Relaxed structures: Cu2InGaTe4

In Cu2InGaTe4, every Cu atom was replaced by Li or Au. Each began in the structure of Cu2InGaTe4, and the atoms and the lattice relaxed within its symmetry.

Cu2InGaTe4 (I-42m), relaxed in LDA (VASP):
{"group": "I-42m", "cell": {"a": 6.045, "c": 11.999}, "sites": [["Cu", "4d", 0, 0.5, 0.25], ["Ga", "2b", 0, 0, 0.5], ["In", "2a", 0, 0, 0], ["Te", "8i", 0.2379, 0.2379, 0.6385]]}

Cu2InGaTe4 (I-42m), relaxed in OFR2 (VASP):
{"group": "I-42m", "cell": {"a": 6.089, "c": 12.093}, "sites": [["Cu", "4d", 0, 0.5, 0.25], ["Ga", "2b", 0, 0, 0.5], ["In", "2a", 0, 0, 0], ["Te", "8i", 0.2376, 0.2376, 0.6375]]}

Cu2InGaTe4 (I-42m), relaxed in SCAN (GPAW):
{"group": "I-42m", "cell": {"a": 6.097, "c": 12.132}, "sites": [["Cu", "4d", 0, 0.5, 0.25], ["Ga", "2b", 0, 0, 0.5], ["In", "2a", 0, 0, 0], ["Te", "8i", 0.2379, 0.2379, 0.6376]]}

Cu2InGaTe4 (I-42m), relaxed in r2SCANh (our DFT code):
{"group": "I-42m", "cell": {"a": 6.128, "c": 12.215}, "sites": [["Cu", "4d", 0, 0.5, 0.25], ["Ga", "2b", 0, 0, 0.5], ["In", "2a", 0, 0, 0], ["Te", "8i", 0.2378, 0.2378, 0.6355]]}

Li2InGaTe4 (I-42m), relaxed in OFR2 (VASP):
{"group": "I-42m", "cell": {"a": 6.141, "c": 12.868}, "sites": [["Ga", "2b", 0, 0, 0.5], ["In", "2a", 0, 0, 0], ["Li", "4d", 0, 0.5, 0.25], ["Te", "8i", 0.2369, 0.2369, 0.6262]]}

Li2InGaTe4 (I-42m), relaxed in r2SCANh (our DFT code):
{"group": "I-42m", "cell": {"a": 6.18, "c": 13.041}, "sites": [["Ga", "2b", 0, 0, 0.5], ["In", "2a", 0, 0, 0], ["Li", "4d", 0, 0.5, 0.25], ["Te", "8i", 0.2372, 0.2372, 0.6245]]}

Li2InGaTe4 (I-42m), relaxed in HSE06 (our DFT code):
{"group": "I-42m", "cell": {"a": 6.191, "c": 13.028}, "sites": [["Ga", "2b", 0, 0, 0.5], ["In", "2a", 0, 0, 0], ["Li", "4d", 0, 0.5, 0.25], ["Te", "8i", 0.2375, 0.2375, 0.6248]]}

Au2InGaTe4 (I-42m), relaxed in LDA (VASP):
{"group": "I-42m", "cell": {"a": 6.254, "c": 12.409}, "sites": [["Au", "4d", 0, 0.5, 0.25], ["Ga", "2b", 0, 0, 0.5], ["In", "2a", 0, 0, 0], ["Te", "8i", 0.2378, 0.2378, 0.629]]}

Au2InGaTe4 (I-42m), relaxed in OFR2 (VASP):
{"group": "I-42m", "cell": {"a": 6.283, "c": 12.556}, "sites": [["Au", "4d", 0, 0.5, 0.25], ["Ga", "2b", 0, 0, 0.5], ["In", "2a", 0, 0, 0], ["Te", "8i", 0.2374, 0.2374, 0.628]]}

Au2InGaTe4 (I-42m), relaxed in SCAN (GPAW):
{"group": "I-42m", "cell": {"a": 6.274, "c": 12.44}, "sites": [["Au", "4d", 0, 0.5, 0.25], ["Ga", "2b", 0, 0, 0.5], ["In", "2a", 0, 0, 0], ["Te", "8i", 0.2379, 0.2379, 0.6306]]}
